Relaxed structures from a DFT study of Mg on C's site in SiC (F-43m)

They can include metastable forms and reference structures, such as a clean host or a free molecule. Learned potentials proposed many of the starting structures, and made any amorphous part.

A periodic cell (C71MgSi72, charge +1, atomic moments summing to 0.5 μB), relaxed in r2SCAN:
144
Lattice="-8.7134 -6.535 6.535 -8.7134 -6.535 -6.535 8.7134 -6.535 6.535" pbc="T T T"
C -9.769 -7.58 -5.436
Si -8.712 -8.71 -4.354
Si -6.055 -7.096 -3.876
C -7.678 -7.658 -3.209
C -5.41 -5.413 -3.223
Si -10.883 -8.714 -2.182
Si -4.339 -6.593 -2.157
Si -6.506 -8.743 -2.138
C -11.973 -9.81 -1.096
C -7.623 -9.827 -1.072
C -3.282 -9.803 -1.1
C -9.81 -7.632 -1.075
C -3.255 -5.449 -1.083
C -5.444 -7.633 -1.035
Si -10.878 -10.893 -0.002
Si -6.535 -10.909 0.006
Si -2.214 -10.887 -0.017
Si -8.709 -8.723 0.004
Si -4.36 -8.722 0.018
Si -0.009 -8.7 -0.007
Si -6.529 -6.545 0.024
Si -2.171 -6.533 0.003
Si -4.34 -4.357 0.005
Si -2.157 -2.161 -0.003
C -11.969 -11.988 1.089
C -7.627 -11.984 1.091
C -3.27 -11.984 1.091
C -9.801 -9.804 1.094
C -5.445 -9.82 1.093
C -1.167 -9.752 1.06
C -7.626 -7.633 1.095
C -3.278 -7.611 1.088
C 1.084 -7.632 1.085
C -5.444 -5.433 1.091
C -1.074 -5.447 1.083
C -3.247 -3.255 1.086
C 1.097 -3.26 1.098
Mg 1.833 -11.545 1.847
Si -13.035 -15.279 2.211
Si -10.867 -13.078 2.186
Si -6.536 -13.063 2.17
Si -2.203 -13.08 2.186
Si -13.002 -10.892 2.185
Si -8.709 -10.889 2.184
Si -4.364 -10.899 2.184
Si -10.88 -8.714 2.182
Si -6.531 -8.725 2.173
Si -2.225 -8.676 2.19
Si 2.161 -8.702 2.166
Si -8.711 -6.543 2.176
Si -4.36 -6.528 2.169
Si -0.003 -6.534 2.181
Si -2.156 -4.355 2.164
Si 2.176 -4.373 2.186
Si -0.334 -10.782 2.303
C -7.631 -14.143 3.246
C 1.068 -9.849 3.248
C -3.239 -5.45 3.237
C -11.93 -14.168 3.272
C -3.275 -14.169 3.271
C -9.797 -11.973 3.272
C -5.446 -11.988 3.271
C -1.185 -12.004 3.345
C -11.97 -9.796 3.276
C -7.618 -9.798 3.276
C -3.281 -9.802 3.276
C -9.796 -7.623 3.276
C -5.442 -7.632 3.253
C -1.089 -7.632 3.266
C 3.258 -7.646 3.264
C 1.082 -5.456 3.27
C -1.084 -3.267 3.264
C 3.269 -3.314 3.272
Si -6.531 -15.21 4.306
Si -6.525 -6.547 4.322
Si -4.304 -4.349 4.299
Si -10.876 -15.256 4.357
Si -8.715 -13.067 4.355
Si -4.362 -13.075 4.36
Si -0.019 -13.077 4.386
Si -10.88 -10.894 4.369
Si -6.532 -10.894 4.359
Si -2.238 -10.886 4.413
Si 2.182 -10.891 4.432
Si -8.707 -8.705 4.365
Si -4.367 -8.713 4.361
Si -0.022 -8.716 4.372
Si 4.359 -8.715 4.361
Si -2.171 -6.534 4.354
Si 2.173 -6.54 4.356
Si 0.004 -4.36 4.359
Si 4.352 -4.382 4.356
C -5.372 -5.469 5.348
C -9.799 -18.483 5.448
C -7.656 -16.286 5.365
C -9.8 -14.161 5.449
C -5.453 -14.17 5.445
C -7.621 -11.983 5.446
C -5.451 -9.804 5.449
C -3.26 -7.629 5.438
C 1.087 -7.636 5.442
C 5.453 -7.622 5.447
C 3.266 -5.463 5.449
C -1.089 -5.448 5.444
C -3.299 -11.993 5.475
C 1.085 -11.99 5.462
C -9.789 -9.793 5.453
C -1.098 -9.811 5.456
C 3.273 -9.794 5.46
C -7.605 -7.59 5.462
Si -6.437 -17.34 6.203
Si -8.698 -19.538 6.526
Si -4.352 -15.257 6.515
Si -6.537 -13.071 6.531
Si -2.189 -13.081 6.544
Si -8.701 -10.888 6.538
Si -0.01 -10.898 6.548
Si -6.531 -8.713 6.535
Si -2.182 -8.716 6.544
Si 2.174 -8.711 6.545
Si -4.332 -6.538 6.519
Si -0.002 -6.535 6.533
Si 4.354 -6.54 6.536
Si -4.374 -10.894 6.553
C -5.481 -16.395 7.603
C -3.281 -14.178 7.631
C -5.457 -11.992 7.628
C -1.091 -11.998 7.626
C -3.256 -9.826 7.626
C 1.083 -9.803 7.625
C -5.393 -7.659 7.57
C -1.088 -7.624 7.616
C 3.268 -7.625 7.623
Si -4.364 -13.077 8.715
Si -2.178 -10.909 8.709
Si 2.178 -10.887 8.706
Si -0.008 -8.711 8.706
Si 4.361 -8.713 8.703
C -3.263 -11.996 9.804
C 1.092 -11.982 9.795
C -1.096 -9.809 9.786
C 3.274 -9.798 9.79
Si -2.173 -13.071 10.893
Si -0.016 -10.889 10.851

A periodic cell (C35MgSi36, charge +1, atomic moments summing to 0.5 μB), relaxed in r2SCAN:
72
Lattice="0 -4.3567 8.7134 8.7134 0 4.3567 -4.3567 8.7134 0" pbc="T T T"
C -1.156 3.317 1.011
Mg 0.441 0.764 1.821
Si -2.232 4.397 2.183
Si 0.04 6.499 2.16
Si 2.539 -0.176 2.313
Si -0.514 2.767 2.643
C 1.092 -1.037 3.225
C 3.259 5.445 3.244
C -1.1 5.493 3.247
C 1.093 7.624 3.246
C -1.12 1.071 3.278
C 3.353 1.105 3.32
C 1.136 3.283 3.29
Si 6.506 2.191 4.322
Si 4.347 4.361 4.329
Si 2.17 6.535 4.325
Si -2.17 6.557 4.348
Si -0.01 0.01 4.396
Si 4.397 -0.013 4.39
Si 2.191 2.176 4.365
Si -0.03 4.384 4.371
C 3.264 -1.086 5.448
C 1.089 1.088 5.444
C 3.269 3.275 5.426
C -3.278 5.457 5.413
C 1.096 5.476 5.439
C 5.42 5.482 5.411
C 3.28 7.682 5.408
C 5.454 1.107 5.451
C -1.091 3.269 5.463
Si -0.016 -2.166 6.491
Si 4.345 -2.175 6.528
Si 2.174 -0.014 6.538
Si 6.487 0.005 6.529
Si -0.004 2.191 6.53
Si 4.332 2.189 6.529
Si -2.178 4.359 6.498
Si 2.185 4.368 6.51
Si 4.352 6.549 6.497
C -3.26 3.231 7.538
C 1.064 -1.122 7.617
C 5.425 -1.089 7.606
C -1.089 1.088 7.594
C 3.254 1.077 7.609
C 1.106 3.269 7.591
C 5.384 3.284 7.608
C -1.101 5.426 7.599
C 3.264 5.48 7.592
Si 2.162 -2.24 8.687
Si 6.525 -2.165 8.681
Si -0.009 -0.001 8.684
Si 4.332 -0.016 8.691
Si -2.18 2.169 8.674
Si 2.175 2.173 8.686
Si 6.505 2.231 8.706
Si 0.016 4.352 8.656
Si 4.327 4.373 8.686
C -1.011 3.205 9.73
C 5.421 -3.26 9.753
C 3.238 -1.129 9.795
C 7.609 -1.081 9.776
C 1.101 1.059 9.779
C 5.422 1.075 9.777
C 3.249 3.268 9.773
Si 4.333 2.147 10.834
Si 2.13 4.35 10.821
Si 4.367 -2.17 10.87
Si 2.182 -0.017 10.873
Si 6.524 0.012 10.871
C 7.545 -3.239 11.87
C 5.435 -1.078 11.952
Si 4.229 4.269 12.751

A periodic cell (C35MgSi36, charge +1, atomic moments summing to 0.5 μB), relaxed in r2SCAN:
72
Lattice="0 -4.3567 8.7134 8.7134 0 4.3567 -4.3567 8.7134 0" pbc="T T T"
C -1.14 3.28 1.067
Si -0.156 2.202 2.214
Si -2.217 4.355 2.184
Si 2.148 4.359 2.171
Si 0.003 6.519 2.212
Si 2.593 -0.532 2.713
C 1.07 3.246 3.236
C 1.003 -1.152 3.337
C -1.145 1.081 3.295
C 3.263 1.125 3.261
C -1.11 5.405 3.269
C 3.245 5.436 3.261
C 1.115 7.619 3.266
Si 8.601 -0.005 4.333
Si 2.154 2.195 4.349
Si -0.038 0.005 4.371
Si 4.366 -0.029 4.357
Si 6.495 2.187 4.352
Si -0.029 4.335 4.358
Si 4.33 4.36 4.354
Si -2.191 6.48 4.401
Si 2.171 6.521 4.351
C 3.245 -1.093 5.444
C 1.066 1.116 5.416
C 5.427 1.089 5.447
C 3.248 3.268 5.432
C 1.085 5.438 5.426
C 5.419 5.451 5.45
C -1.119 3.262 5.451
C -3.294 5.423 5.476
C 3.24 7.625 5.461
Si -0.033 -2.17 6.526
Si 4.369 -2.163 6.527
Si 6.509 0.001 6.542
Si 2.169 0.057 6.492
Si -0.029 2.184 6.533
Si 4.34 2.195 6.528
Si -2.209 4.338 6.543
Si 2.165 4.349 6.53
Si 4.325 6.525 6.541
C 5.463 -1.096 7.624
C 1.005 -1.019 7.553
C -1.124 1.104 7.626
C 3.247 1.128 7.616
C -3.305 3.285 7.65
C 1.071 3.26 7.613
C 5.422 3.269 7.627
C -1.083 5.403 7.61
C 3.243 5.435 7.623
Si 2.59 -1.667 8.162
Si 6.532 -2.175 8.709
Si -0.035 0.018 8.709
Si 4.347 0.008 8.674
Si -2.216 2.182 8.717
Si 2.16 2.189 8.711
Si 6.494 2.188 8.728
Si 0.022 4.345 8.703
Si 4.332 4.35 8.714
C 5.436 -3.269 9.8
C 3.245 -1.109 9.827
C 7.591 -1.084 9.808
C 1.07 1.085 9.797
C 5.405 1.096 9.814
C -1.102 3.271 9.776
C 3.246 3.269 9.802
Mg 1.999 -3.18 9.888
Si 4.392 -2.165 10.894
Si 6.51 0.01 10.893
Si 4.319 2.181 10.89
Si 2.171 4.352 10.885
C 7.586 -3.243 11.975
C 5.426 -1.076 11.984

A periodic cell (C35MgSi36, charge +4), relaxed in HSE06:
72
Lattice="0 -4.3567 8.7134 8.7134 0 4.3567 -4.3567 8.7134 0" pbc="T T T"
C -1.156 3.303 1.05
Mg 1.827 1.833 1.825
Si -2.251 4.4 2.181
Si 0.045 6.48 2.179
Si 2.391 -0.407 2.394
Si -0.416 2.41 2.409
C 3.239 1.054 3.234
C 1.065 3.241 3.232
C 1.046 -1.16 3.304
C -1.16 1.052 3.3
C -1.1 5.435 3.26
C 3.263 5.433 3.26
C 1.093 7.61 3.258
Si 6.502 2.163 4.338
Si 4.342 4.338 4.342
Si 2.185 6.525 4.341
Si -0.021 -0.016 4.372
Si 4.382 -0.035 4.367
Si 2.163 2.167 4.417
Si -0.031 4.367 4.377
Si -2.187 6.473 4.407
C 3.262 -1.103 5.436
C 1.059 1.089 5.428
C 5.43 1.083 5.433
C -1.105 3.249 5.437
C 3.261 3.254 5.431
C 1.116 5.426 5.411
C 5.41 5.447 5.425
C -3.287 5.413 5.456
C 3.271 7.634 5.457
Si -0.026 -2.195 6.501
Si 2.181 0.043 6.48
Si 6.501 -0.015 6.519
Si -0.022 2.17 6.537
Si 4.35 2.174 6.526
Si -2.196 4.327 6.517
Si 2.176 4.336 6.528
Si 0.055 6.527 6.475
Si 4.322 6.501 6.526
C 1.051 -1.061 7.558
C 5.435 -1.108 7.61
C -1.105 1.068 7.607
C 3.259 1.082 7.607
C -3.259 3.267 7.638
C 1.081 3.25 7.607
C 5.431 3.261 7.619
C -1.048 5.4 7.561
C 3.251 5.424 7.611
Si 2.411 -1.955 8.299
Si 6.537 -2.195 8.691
Si -0.013 0.013 8.695
Si 4.373 0.017 8.674
Si -2.193 2.136 8.693
Si 2.179 2.18 8.694
Si 0.03 4.336 8.703
Si 4.333 4.343 8.707
Si 6.463 2.18 8.761
C 5.462 -3.292 9.786
C 3.244 -1.128 9.772
C 7.605 -1.105 9.786
C 1.092 1.071 9.772
C 5.412 1.069 9.826
C -1.053 3.196 9.763
C 3.262 3.252 9.799
Si 4.433 -2.207 10.866
Si 6.526 -0.021 10.883
Si 2.176 0.064 10.869
Si 4.338 2.172 10.887
Si 2.189 4.336 10.884
C 7.631 -3.259 11.993
C 5.428 -1.105 11.967
Si 4.312 4.307 13.026

A periodic cell (C35MgSi36, charge +3, net moment 1 μB), relaxed in HSE06:
72
Lattice="0 -4.3567 8.7134 8.7134 0 4.3567 -4.3567 8.7134 0" pbc="T T T"
C -1.175 3.312 1.052
Mg 1.818 1.84 1.788
Si -2.241 4.39 2.182
Si 0.044 6.479 2.182
Si 2.396 -0.407 2.399
Si -0.398 2.336 2.369
C 3.235 1.061 3.227
C 1.068 3.244 3.235
C 1.042 -1.157 3.304
C -1.201 1.046 3.334
C -1.1 5.436 3.264
C 3.265 5.438 3.263
C 1.094 7.611 3.26
Si 6.501 2.172 4.339
Si 4.343 4.343 4.345
Si 2.191 6.531 4.343
Si 4.327 8.698 4.347
Si -0.033 -0.012 4.372
Si 4.377 -0.035 4.365
Si 2.157 2.173 4.404
Si -0.024 4.352 4.361
Si -2.183 6.476 4.405
C 3.264 -1.103 5.434
C 1.061 1.09 5.422
C 5.428 1.084 5.432
C -1.102 3.249 5.436
C 3.263 3.253 5.428
C 1.121 5.427 5.398
C 5.41 5.449 5.433
C -3.286 5.414 5.457
C 3.269 7.641 5.461
Si -0.024 -2.191 6.508
Si 2.178 0.037 6.485
Si 6.495 -0.018 6.531
Si -0.021 2.169 6.533
Si 4.348 2.175 6.528
Si -2.187 4.325 6.519
Si 2.173 4.338 6.521
Si 0.056 6.519 6.473
Si 4.319 6.504 6.527
C 1.053 -1.056 7.548
C -1.012 5.39 7.528
C 5.429 -1.111 7.613
C -1.106 1.069 7.608
C 3.261 1.081 7.608
C 1.087 3.246 7.605
C 5.424 3.263 7.621
C 3.248 5.425 7.612
C -3.263 3.279 7.651
Si 2.424 -1.98 8.293
Si 6.532 -2.193 8.692
Si -0.016 0.002 8.695
Si 4.369 0.014 8.685
Si -2.195 2.138 8.695
Si 2.182 2.176 8.694
Si 0.031 4.333 8.694
Si 4.332 4.344 8.707
Si 6.466 2.18 8.758
C 5.46 -3.294 9.787
C 3.262 -1.114 9.775
C 7.6 -1.108 9.79
C 1.092 1.069 9.773
C 5.406 1.081 9.833
C -1.05 3.194 9.764
C 3.261 3.255 9.802
Si 4.427 -2.2 10.863
Si 6.521 -0.016 10.881
Si 2.178 0.057 10.873
Si 4.339 2.181 10.898
Si 2.19 4.338 10.889
C 7.632 -3.255 11.998
C 5.425 -1.102 11.967

A periodic cell (C35MgSi36, charge +2), relaxed in HSE06:
72
Lattice="0 -4.3567 8.7134 8.7134 0 4.3567 -4.3567 8.7134 0" pbc="T T T"
C -1.142 3.285 1.06
Si -0.164 2.206 2.195
Si -2.22 4.358 2.181
Si 0.032 6.492 2.203
Si 2.58 -0.53 2.732
C 3.253 1.116 3.242
C 1.067 3.236 3.212
C 1.01 -1.16 3.341
C -1.14 1.081 3.283
C -1.113 5.419 3.269
C 3.244 5.431 3.258
C 1.105 7.616 3.269
Si 8.583 -0.01 4.35
Si 2.15 2.201 4.34
Si 6.49 2.192 4.348
Si -0.031 4.329 4.348
Si 2.168 6.516 4.35
Si -0.04 0.006 4.37
Si 4.385 -0.02 4.373
Si 4.327 4.357 4.354
Si -2.205 6.452 4.427
C 3.241 -1.094 5.443
C 1.05 1.131 5.405
C 3.243 3.264 5.429
C 1.086 5.425 5.42
C 5.427 1.096 5.451
C -1.12 3.271 5.455
C -3.306 5.411 5.487
C 5.414 5.447 5.451
C 3.234 7.618 5.467
Si -0.039 -2.172 6.523
Si 6.506 -0.003 6.543
Si 2.153 0.084 6.465
Si -0.034 2.193 6.539
Si 4.336 2.197 6.527
Si 2.165 4.345 6.533
Si 0.032 6.537 6.511
Si 4.322 6.515 6.543
Si -2.212 4.335 6.555
C 1.009 -1.015 7.545
C 5.449 -1.094 7.625
C -1.124 1.111 7.63
C 3.249 1.112 7.613
C 1.07 3.261 7.621
C 5.421 3.269 7.624
C -1.093 5.41 7.633
C 3.242 5.431 7.625
C -3.306 3.297 7.68
Si 2.586 -1.657 8.134
Si 6.533 -2.176 8.706
Si -0.037 0.022 8.704
Si 4.38 0.042 8.687
Si -2.217 2.179 8.733
Si 2.165 2.187 8.709
Si 6.499 2.197 8.726
Si 0.03 4.343 8.717
Si 4.327 4.343 8.715
C 5.444 -3.269 9.8
C 3.252 -1.11 9.784
C 7.589 -1.081 9.806
C 1.079 1.077 9.786
C 5.42 1.111 9.826
C -1.101 3.274 9.814
C 3.246 3.264 9.807
Mg 2.043 -3.178 9.878
Si 4.4 -2.165 10.883
Si 2.155 -0.002 10.873
Si 6.513 0.014 10.899
Si 4.321 2.186 10.903
Si 2.171 4.35 10.888
C 7.587 -3.243 11.984
C 5.42 -1.076 11.978

A periodic cell (C35MgSi36, charge +1, net moment 1 μB), relaxed in HSE06:
72
Lattice="0 -4.3567 8.7134 8.7134 0 4.3567 -4.3567 8.7134 0" pbc="T T T"
Si 0.067 0.166 0.154
C -1.185 3.353 1.084
Mg 1.851 1.806 1.848
Si -0.369 2.189 2.241
Si -2.214 4.404 2.219
Si 0.077 6.487 2.222
Si 2.372 -0.373 2.381
C 1.078 3.226 3.246
C 3.292 1.064 3.296
C -1.07 5.439 3.303
C 3.286 5.454 3.303
C 1.129 7.625 3.304
C 1.073 -1.179 3.377
C -1.201 1.056 3.398
Si -0.009 -0.003 4.4
Si 4.398 -0.016 4.4
Si 2.185 2.18 4.426
Si 6.52 2.196 4.374
Si 0.01 4.338 4.375
Si 4.363 4.364 4.387
Si -2.157 6.484 4.445
Si 2.236 6.561 4.392
C 1.155 5.44 5.426
C 3.292 -1.093 5.472
C 1.092 1.103 5.453
C 5.463 1.093 5.482
C -1.078 3.257 5.471
C 3.285 3.263 5.468
C -3.256 5.418 5.51
C 5.426 5.471 5.479
C 3.311 7.677 5.504
Si -0.003 -2.17 6.549
Si 2.202 0.039 6.525
Si 0.071 6.522 6.513
Si 6.523 -0.013 6.585
Si 0.007 2.179 6.565
Si 4.375 2.183 6.57
Si -2.157 4.331 6.574
Si 2.197 4.353 6.558
Si 4.342 6.533 6.575
C -0.965 5.399 7.543
C 1.073 -1.018 7.554
C -1.086 1.087 7.642
C 3.286 1.091 7.649
C 1.116 3.252 7.645
C 5.445 -1.105 7.654
C -3.248 3.328 7.733
C 5.445 3.278 7.662
C 3.27 5.436 7.656
Si 2.319 -2.098 8.375
Si 6.546 -2.182 8.732
Si 0.005 0.008 8.729
Si 4.369 0.003 8.736
Si -2.169 2.168 8.742
Si 2.21 2.181 8.741
Si 0.043 4.338 8.732
Si 6.492 2.186 8.796
Si 4.361 4.358 8.754
C 5.481 -3.285 9.832
C 3.283 -1.119 9.802
C 7.615 -1.093 9.825
C 1.129 1.064 9.816
C -0.986 3.166 9.81
C 3.285 3.272 9.849
C 5.413 1.105 9.881
Si 4.434 -2.19 10.903
Si 2.206 0.037 10.908
Si 6.534 0.006 10.916
Si 2.224 4.362 10.944
Si 4.37 2.218 10.969
C 7.655 -3.226 12.04
C 5.436 -1.083 12.001

A periodic cell (C35MgSi36), relaxed in HSE06:
72
Lattice="0 -4.3567 8.7134 8.7134 0 4.3567 -4.3567 8.7134 0" pbc="T T T"
Si 0.24 0.274 0.256
C -1.213 3.368 1.05
Mg 1.861 1.849 1.853
Si -0.372 2.164 2.147
Si 2.174 -0.366 2.183
Si -2.23 4.41 2.185
Si 0.06 6.493 2.192
C 3.249 1.045 3.24
C 1.063 3.239 3.219
C -1.212 1.062 3.349
C -1.082 5.439 3.275
C 3.273 5.462 3.274
C 1.118 7.627 3.274
C 1.056 -1.214 3.369
Si 4.36 -0.014 4.343
Si 6.513 2.19 4.332
Si 0.002 4.341 4.34
Si -0.023 -0.012 4.352
Si 2.17 2.173 4.385
Si 4.348 4.366 4.354
Si -2.174 6.483 4.414
Si 2.24 6.587 4.373
C 3.277 -1.093 5.439
C 1.076 1.103 5.411
C 5.437 1.092 5.437
C -1.087 3.253 5.431
C 3.267 3.262 5.435
C 1.14 5.449 5.4
C 5.406 5.472 5.449
C -3.268 5.409 5.483
C 3.317 7.697 5.481
Si -0.028 -2.174 6.517
Si 2.186 0.042 6.484
Si 6.51 -0.014 6.54
Si -0.01 2.171 6.526
Si 4.362 2.181 6.532
Si -2.168 4.319 6.541
Si 2.176 4.351 6.526
Si 0.048 6.525 6.487
Si 4.316 6.535 6.549
C 1.058 -1 7.496
C -0.99 5.403 7.515
C 5.426 -1.103 7.621
C -1.101 1.075 7.599
C 3.269 1.094 7.613
C 1.096 3.249 7.612
C 5.43 3.278 7.629
C 3.246 5.424 7.628
C -3.24 3.324 7.701
Si 2.168 -2.191 8.343
Si 6.524 -2.188 8.699
Si -0.01 0.005 8.69
Si 4.34 -0.007 8.703
Si -2.176 2.163 8.702
Si 2.193 2.182 8.714
Si 0.018 4.331 8.71
Si 4.347 4.356 8.728
Si 6.481 2.18 8.755
C 5.468 -3.292 9.806
C 3.246 -1.133 9.759
C 7.593 -1.095 9.783
C 1.115 1.064 9.784
C 5.394 1.102 9.844
C -0.991 3.141 9.781
C 3.272 3.271 9.823
Si 4.405 -2.203 10.868
Si 2.193 0.044 10.875
Si 6.514 -0.002 10.877
Si 2.231 4.371 10.938
Si 4.367 2.23 10.951
C 7.669 -3.227 12.031
C 5.413 -1.087 11.963

A periodic cell (C35MgSi36, charge -2), relaxed in HSE06:
72
Lattice="0 -4.3567 8.7134 8.7134 0 4.3567 -4.3567 8.7134 0" pbc="T T T"
C -1.179 3.332 1.1
Si 2.165 4.332 2.207
Si -2.217 4.379 2.196
Si 0.015 6.478 2.201
Si 2.287 -0.116 2.287
Si -0.097 2.293 2.285
C 1.063 -1.137 3.317
C -1.124 1.089 3.317
C -1.107 5.43 3.294
C 3.253 5.425 3.276
C 1.088 7.595 3.276
C 3.325 1.074 3.359
C 1.075 3.341 3.358
Si -0.009 -0.001 4.358
Si 4.384 -0.013 4.386
Si 2.174 2.188 4.356
Si 6.53 2.175 4.365
Si -0.022 4.37 4.409
Si 4.344 4.355 4.364
Si -2.191 6.515 4.379
Si 2.165 6.507 4.369
C 3.263 -1.095 5.417
C 1.076 1.108 5.432
C 5.47 1.082 5.479
C -1.111 3.261 5.468
C 3.264 3.27 5.454
C -3.283 5.42 5.476
C 1.076 5.446 5.47
C 5.405 5.46 5.463
C 3.227 7.585 5.451
Si -0.033 -2.205 6.547
Si 4.377 -2.155 6.536
Si 2.191 0.032 6.503
Si -0.021 2.173 6.543
Si 4.361 2.195 6.54
Si 2.164 4.349 6.549
Si 4.329 6.543 6.547
Si 6.572 0.004 6.551
Si -2.219 4.317 6.564
C 1.032 -1.075 7.605
C 5.499 -1.092 7.63
C -1.101 1.074 7.628
C 3.265 1.133 7.617
C -3.297 3.168 7.579
C 1.069 3.255 7.631
C 5.437 3.269 7.644
C -1.103 5.392 7.627
C 3.255 5.428 7.64
Si 2.728 -1.611 8.149
Si 6.533 -2.188 8.723
Si -0.026 -0.008 8.735
Si 4.379 0.01 8.682
Si -2.195 2.16 8.722
Si 2.167 2.174 8.714
Si 6.519 2.174 8.736
Si -0.036 4.321 8.733
Si 4.339 4.34 8.73
Mg 1.45 -2.926 9.483
C 5.405 -3.287 9.787
C 7.615 -1.098 9.813
C 1.11 1.049 9.811
C 5.437 1.08 9.799
C -1.037 3.156 9.821
C 3.247 3.247 9.808
C 3.276 -1.098 9.855
Si 4.345 -2.211 10.914
Si 6.521 -0.01 10.896
Si 4.334 2.131 10.879
Si 2.136 4.335 10.873
C 7.53 -3.284 11.919
C 5.432 -1.095 11.988
Si 4.261 4.267 12.972

A periodic cell (C35MgSi36, charge -1, net moment 1 μB), relaxed in HSE06:
72
Lattice="0 -4.3567 8.7134 8.7134 0 4.3567 -4.3567 8.7134 0" pbc="T T T"
C -1.162 3.316 1.092
Si 2.169 4.337 2.192
Si -2.216 4.378 2.194
Si 0.016 6.483 2.199
Si 2.3 -0.122 2.336
Si -0.149 2.252 2.263
C 1.063 -1.146 3.33
C -1.124 1.077 3.319
C 1.075 3.281 3.296
C -1.1 5.422 3.288
C 3.254 5.427 3.273
C 1.092 7.595 3.276
C 3.339 1.075 3.369
Si 4.19 8.651 4.282
Si -0.007 -0.009 4.371
Si 4.393 -0.018 4.39
Si 2.181 2.178 4.356
Si 6.514 2.178 4.36
Si -0.018 4.346 4.385
Si 4.342 4.355 4.363
Si -2.186 6.506 4.382
Si 2.164 6.502 4.363
C 3.267 -1.1 5.416
C 1.076 1.108 5.432
C 3.262 3.269 5.45
C 5.469 1.082 5.482
C -1.109 3.258 5.464
C -3.283 5.421 5.476
C 1.084 5.427 5.45
C 5.409 5.455 5.462
C 3.22 7.584 5.464
Si -0.032 -2.195 6.539
Si 4.381 -2.165 6.525
Si 2.194 0.038 6.496
Si -0.017 2.176 6.545
Si 4.36 2.195 6.539
Si 2.169 4.344 6.549
Si 6.552 -0.005 6.557
Si -2.214 4.327 6.556
Si 4.333 6.535 6.554
C 1.032 -1.071 7.601
C 5.49 -1.098 7.633
C -1.107 1.086 7.63
C 3.265 1.134 7.619
C -3.303 3.227 7.623
C 1.071 3.257 7.632
C 5.44 3.268 7.641
C -1.101 5.396 7.624
C 3.254 5.428 7.641
Si 2.736 -1.593 8.13
Si 6.531 -2.188 8.724
Si -0.023 0.005 8.726
Si 4.378 0.016 8.689
Si -2.196 2.171 8.734
Si 2.171 2.179 8.714
Si 6.513 2.178 8.742
Si -0.028 4.324 8.732
Si 4.34 4.342 8.729
Mg 1.522 -2.949 9.469
C 5.406 -3.283 9.791
C 3.271 -1.105 9.849
C 7.608 -1.094 9.815
C 1.108 1.056 9.807
C 5.431 1.09 9.816
C -1.043 3.174 9.827
C 3.248 3.255 9.811
Si 4.348 -2.207 10.917
Si 6.52 -0.006 10.903
Si 4.333 2.156 10.894
Si 2.132 4.337 10.87
C 7.527 -3.271 11.919
C 5.428 -1.09 11.988

A periodic cell (C35MgSi36, net moment 2 μB), relaxed in HSE06:
72
Lattice="0 -4.3567 8.7134 8.7134 0 4.3567 -4.3567 8.7134 0" pbc="T T T"
C -1.126 3.283 1.079
Si -0.055 2.217 2.212
Si -2.204 4.353 2.183
Si 2.151 4.359 2.188
Si -0.004 6.518 2.206
Si 2.587 -0.503 2.714
C 1.006 -1.153 3.337
C -1.123 1.096 3.283
C 3.267 1.132 3.275
C 1.064 3.307 3.287
C -1.115 5.418 3.274
C 3.247 5.437 3.265
C 1.103 7.618 3.266
Si 2.151 2.215 4.346
Si 4.251 8.657 4.299
Si -0.035 0.013 4.363
Si 4.373 -0.016 4.37
Si 6.514 2.185 4.36
Si -0.028 4.358 4.375
Si 4.334 4.36 4.354
Si -2.195 6.48 4.408
Si 2.159 6.517 4.357
C 3.245 -1.087 5.444
C 1.063 1.127 5.413
C 3.251 3.274 5.44
C 1.068 5.449 5.448
C 5.439 1.095 5.461
C -1.117 3.272 5.454
C -3.299 5.418 5.484
C 5.421 5.45 5.453
C 3.225 7.603 5.451
Si -0.037 -2.177 6.534
Si 4.358 -2.153 6.541
Si 6.532 0.005 6.544
Si 2.167 0.059 6.488
Si -0.03 2.189 6.533
Si 4.343 2.199 6.533
Si -2.219 4.325 6.55
Si 2.16 4.358 6.534
Si 4.321 6.527 6.537
C 5.465 -1.088 7.627
C 1.005 -1.016 7.555
C -1.116 1.102 7.625
C 3.249 1.125 7.615
C -3.314 3.227 7.605
C 1.069 3.264 7.618
C 5.427 3.273 7.628
C -1.11 5.409 7.631
C 3.246 5.434 7.629
Si 2.585 -1.649 8.202
Si 6.531 -2.171 8.709
Si -0.036 0.015 8.715
Si 4.363 0.02 8.682
Si -2.221 2.173 8.705
Si 2.16 2.186 8.708
Si 6.512 2.189 8.719
Si 0.013 4.348 8.704
Si 4.333 4.346 8.717
Mg 1.874 -3.33 9.742
C 5.427 -3.268 9.794
C 3.269 -1.076 9.835
C 7.596 -1.084 9.807
C 1.076 1.082 9.797
C 5.43 1.097 9.799
C -1.111 3.272 9.775
C 3.242 3.262 9.799
Si 4.374 -2.163 10.895
Si 6.514 0.009 10.892
Si 4.324 2.159 10.875
Si 2.16 4.35 10.881
C 7.573 -3.259 11.962
C 5.432 -1.08 11.986
